Relaxed structures: WMoS3Se

In WMoS3Se, every Mo atom was replaced by V, Ta or Re. Each began in the structure of WMoS3Se, and the atoms and the lattice relaxed within its symmetry.

WMoS3Se (P3m1), relaxed in rVV10:
{"group": "P3m1", "cell": {"a": 3.248, "c": 25.271}, "sites": [["Mo", "1b", "1/3", "2/3", 0.8752], ["Mo", "1c", "2/3", "1/3", 0.1193], ["S", "1b", "1/3", "2/3", 0.0578], ["S", "1b", "1/3", "2/3", 0.6924], ["S", "1c", "2/3", "1/3", 0.3126], ["S", "1c", "2/3", "1/3", 0.4371], ["S", "1c", "2/3", "1/3", 0.8133], ["S", "1c", "2/3", "1/3", 0.9372], ["Se", "1b", "1/3", "2/3", 0.188], ["Se", "1b", "1/3", "2/3", 0.5616], ["W", "1b", "1/3", "2/3", 0.3748], ["W", "1c", "2/3", "1/3", 0.6306]]}

WVS3Se (P3m1), spin-polarized, relaxed in rVV10:
{"group": "P3m1", "cell": {"a": 3.249, "c": 24.884}, "sites": [["S", "1b", "1/3", "2/3", 0.0576], ["S", "1b", "1/3", "2/3", 0.6959], ["S", "1c", "2/3", "1/3", 0.3104], ["S", "1c", "2/3", "1/3", 0.4369], ["S", "1c", "2/3", "1/3", 0.8174], ["S", "1c", "2/3", "1/3", 0.9366], ["Se", "1b", "1/3", "2/3", 0.1828], ["Se", "1b", "1/3", "2/3", 0.5632], ["V", "1b", "1/3", "2/3", 0.8771], ["V", "1c", "2/3", "1/3", 0.115], ["W", "1b", "1/3", "2/3", 0.3737], ["W", "1c", "2/3", "1/3", 0.6334]]}

WTaS3Se (P3m1), relaxed in rVV10:
{"group": "P3m1", "cell": {"a": 3.322, "c": 25.137}, "sites": [["S", "1b", "1/3", "2/3", 0.0571], ["S", "1b", "1/3", "2/3", 0.691], ["S", "1c", "2/3", "1/3", 0.3141], ["S", "1c", "2/3", "1/3", 0.4374], ["S", "1c", "2/3", "1/3", 0.8115], ["S", "1c", "2/3", "1/3", 0.9378], ["Se", "1b", "1/3", "2/3", 0.1897], ["Se", "1b", "1/3", "2/3", 0.5618], ["Ta", "1b", "1/3", "2/3", 0.8747], ["Ta", "1c", "2/3", "1/3", 0.119], ["W", "1b", "1/3", "2/3", 0.3758], ["W", "1c", "2/3", "1/3", 0.6301]]}

WReS3Se (P3m1), spin-polarized, unstable to distortion according to a learned potential, relaxed in rVV10:
{"group": "P3m1", "cell": {"a": 3.251, "c": 25.101}, "sites": [["Re", "1b", "1/3", "2/3", 0.8752], ["Re", "1c", "2/3", "1/3", 0.115], ["S", "1b", "1/3", "2/3", 0.0555], ["S", "1b", "1/3", "2/3", 0.6946], ["S", "1c", "2/3", "1/3", 0.3125], ["S", "1c", "2/3", "1/3", 0.438], ["S", "1c", "2/3", "1/3", 0.8147], ["S", "1c", "2/3", "1/3", 0.9363], ["Se", "1b", "1/3", "2/3", 0.1875], ["Se", "1b", "1/3", "2/3", 0.5629], ["W", "1b", "1/3", "2/3", 0.3753], ["W", "1c", "2/3", "1/3", 0.6324]]}

WVS3Se (P3m1), held on the lattice of WMoS3Se, spin-polarized, relaxed in rVV10:
{"group": "P3m1", "cell": {"a": 3.248, "c": 25.271}, "sites": [["S", "1b", "1/3", "2/3", 0.0583], ["S", "1b", "1/3", "2/3", 0.6951], ["S", "1c", "2/3", "1/3", 0.3114], ["S", "1c", "2/3", "1/3", 0.4361], ["S", "1c", "2/3", "1/3", 0.8181], ["S", "1c", "2/3", "1/3", 0.9358], ["Se", "1b", "1/3", "2/3", 0.1818], ["Se", "1b", "1/3", "2/3", 0.5643], ["V", "1b", "1/3", "2/3", 0.877], ["V", "1c", "2/3", "1/3", 0.1149], ["W", "1b", "1/3", "2/3", 0.3738], ["W", "1c", "2/3", "1/3", 0.6334]]}
